Relaxed structures: Zr5Ge4

In Zr5Ge4, one Zr atom in 20 (7-fold site) was replaced by Ti, Hf or Ta. All runs used one cell of 36 atoms, in which the atoms and the lattice relaxed.

Zr5Ge4 (P63/mcm), relaxed in r2SCAN:
{"group": "P6_3/mcm", "cell": {"a": 8.328, "c": 5.717}, "sites": [["Ge", "2b", 0, 0, 0], ["Ge", "6g", 0, 0.3912, 0.75], ["Zr", "4d", "1/3", "2/3", 0], ["Zr", "6g", 0, 0.2717, 0.25]]}

Zr5Ge4 (P63/mcm), relaxed in PBEsol:
{"group": "P6_3/mcm", "cell": {"a": 8.252, "c": 5.656}, "sites": [["Ge", "2b", 0, 0, 0], ["Ge", "6g", 0, 0.3898, 0.75], ["Zr", "4d", "1/3", "2/3", 0], ["Zr", "6g", 0, 0.2729, 0.25]]}

Ti substituting for Zr (7-fold site) in Zr5Ge4 (P63/mcm), 1 in 20, relaxed in r2SCAN:
{"group": "Amm2", "cell": {"a": 11.415, "b": 14.396, "c": 8.291}, "sites": [["Ge", "2a", 0, 0, 0.6094], ["Ge", "2b", 0.5, 0, 0.6016], ["Ge", "4c", 0.1248, 0, 0.0003], ["Ge", "4c", 0.2524, 0, 0.3924], ["Ge", "4c", 0.3816, 0, 0.008], ["Ge", "4d", 0, 0.1953, 0.1953], ["Ge", "4e", 0.5, 0.1926, 0.1945], ["Ge", "8f", 0.2499, 0.1955, 0.8038], ["Ti", "2b", 0.5, 0, 0.2747], ["Zr", "2a", 0, 0, 0.2722], ["Zr", "4c", 0.253, 0, 0.7321], ["Zr", "4d", 0, 0.136, 0.864], ["Zr", "4e", 0.5, 0.1364, 0.8597], ["Zr", "8f", 0.1254, 0.1663, 0.5], ["Zr", "8f", 0.2509, 0.1353, 0.1354], ["Zr", "8f", 0.3756, 0.1666, 0.4982]]}

Ti substituting for Zr (7-fold site) in Zr5Ge4 (P63/mcm), 1 in 20, relaxed in PBEsol:
{"group": "Amm2", "cell": {"a": 11.293, "b": 14.264, "c": 8.217}, "sites": [["Ge", "2a", 0, 0, 0.6109], ["Ge", "2b", 0.5, 0, 0.6029], ["Ge", "4c", 0.1247, 0, 0.0003], ["Ge", "4c", 0.2527, 0, 0.3909], ["Ge", "4c", 0.3809, 0, 0.008], ["Ge", "4d", 0, 0.1947, 0.1946], ["Ge", "4e", 0.5, 0.1917, 0.1938], ["Ge", "8f", 0.2499, 0.1948, 0.8045], ["Ti", "2b", 0.5, 0, 0.2759], ["Zr", "2a", 0, 0, 0.2736], ["Zr", "4c", 0.2529, 0, 0.7308], ["Zr", "4d", 0, 0.1366, 0.8634], ["Zr", "4e", 0.5, 0.1369, 0.8591], ["Zr", "8f", 0.1254, 0.1663, 0.5], ["Zr", "8f", 0.2506, 0.136, 0.136], ["Zr", "8f", 0.3756, 0.1666, 0.4983]]}

Hf substituting for Zr (7-fold site) in Zr5Ge4 (P63/mcm), 1 in 20, relaxed in r2SCAN:
{"group": "Amm2", "cell": {"a": 11.426, "b": 14.416, "c": 8.322}, "sites": [["Ge", "2a", 0, 0, 0.6089], ["Ge", "2b", 0.5, 0, 0.6073], ["Ge", "4c", 0.1251, 0, 0.0001], ["Ge", "4c", 0.2508, 0, 0.3916], ["Ge", "4c", 0.3763, 0, 0.0007], ["Ge", "4d", 0, 0.1955, 0.1956], ["Ge", "4e", 0.5, 0.1948, 0.1955], ["Ge", "8f", 0.2499, 0.1956, 0.8043], ["Hf", "2b", 0.5, 0, 0.2728], ["Zr", "2a", 0, 0, 0.2718], ["Zr", "4c", 0.2506, 0, 0.7289], ["Zr", "4d", 0, 0.1358, 0.8642], ["Zr", "4e", 0.5, 0.1362, 0.863], ["Zr", "8f", 0.1251, 0.1666, 0.5], ["Zr", "8f", 0.2505, 0.1356, 0.136], ["Zr", "8f", 0.3751, 0.1667, 0.4996]]}

Hf substituting for Zr (7-fold site) in Zr5Ge4 (P63/mcm), 1 in 20, relaxed in PBEsol:
{"group": "Amm2", "cell": {"a": 11.308, "b": 14.286, "c": 8.248}, "sites": [["Ge", "2a", 0, 0, 0.6102], ["Ge", "2b", 0.5, 0, 0.6089], ["Ge", "4c", 0.125, 0, 0.0001], ["Ge", "4c", 0.2506, 0, 0.3903], ["Ge", "4c", 0.3759, 0, 0.0006], ["Ge", "4d", 0, 0.1949, 0.1949], ["Ge", "4e", 0.5, 0.1943, 0.1949], ["Ge", "8f", 0.2499, 0.195, 0.805], ["Hf", "2b", 0.5, 0, 0.2738], ["Zr", "2a", 0, 0, 0.273], ["Zr", "4c", 0.2504, 0, 0.7277], ["Zr", "4d", 0, 0.1364, 0.8636], ["Zr", "4e", 0.5, 0.1367, 0.8627], ["Zr", "8f", 0.125, 0.1666, 0.5], ["Zr", "8f", 0.2504, 0.1362, 0.1365], ["Zr", "8f", 0.3751, 0.1667, 0.4997]]}

Ta substituting for Zr (7-fold site) in Zr5Ge4 (P63/mcm), 1 in 20, relaxed in r2SCAN:
{"group": "Amm2", "cell": {"a": 11.396, "b": 14.392, "c": 8.297}, "sites": [["Ge", "2a", 0, 0, 0.6098], ["Ge", "2b", 0.5, 0, 0.6043], ["Ge", "4c", 0.1248, 0, 0.0008], ["Ge", "4c", 0.2531, 0, 0.3929], ["Ge", "4c", 0.3812, 0, 0.0059], ["Ge", "4d", 0, 0.1953, 0.1951], ["Ge", "4e", 0.5, 0.1926, 0.1943], ["Ge", "8f", 0.2495, 0.1957, 0.804], ["Ta", "2b", 0.5, 0, 0.2771], ["Zr", "2a", 0, 0, 0.2728], ["Zr", "4c", 0.2526, 0, 0.7319], ["Zr", "4d", 0, 0.1361, 0.8638], ["Zr", "4e", 0.5, 0.1373, 0.859], ["Zr", "8f", 0.1255, 0.1664, 0.5], ["Zr", "8f", 0.2513, 0.1356, 0.1354], ["Zr", "8f", 0.376, 0.1661, 0.4978]]}

Ta substituting for Zr (7-fold site) in Zr5Ge4 (P63/mcm), 1 in 20, relaxed in PBEsol:
{"group": "Amm2", "cell": {"a": 11.276, "b": 14.265, "c": 8.226}, "sites": [["Ge", "2a", 0, 0, 0.6113], ["Ge", "2b", 0.5, 0, 0.6058], ["Ge", "4c", 0.1247, 0, 0.0008], ["Ge", "4c", 0.2531, 0, 0.3914], ["Ge", "4c", 0.3803, 0, 0.0053], ["Ge", "4d", 0, 0.1947, 0.1945], ["Ge", "4e", 0.5, 0.192, 0.1937], ["Ge", "8f", 0.2496, 0.1951, 0.8047], ["Ta", "2b", 0.5, 0, 0.2776], ["Zr", "2a", 0, 0, 0.2741], ["Zr", "4c", 0.2523, 0, 0.7304], ["Zr", "4d", 0, 0.1368, 0.8632], ["Zr", "4e", 0.5, 0.1377, 0.8586], ["Zr", "8f", 0.1255, 0.1664, 0.5001], ["Zr", "8f", 0.2509, 0.1363, 0.136], ["Zr", "8f", 0.3759, 0.1662, 0.4981]]}
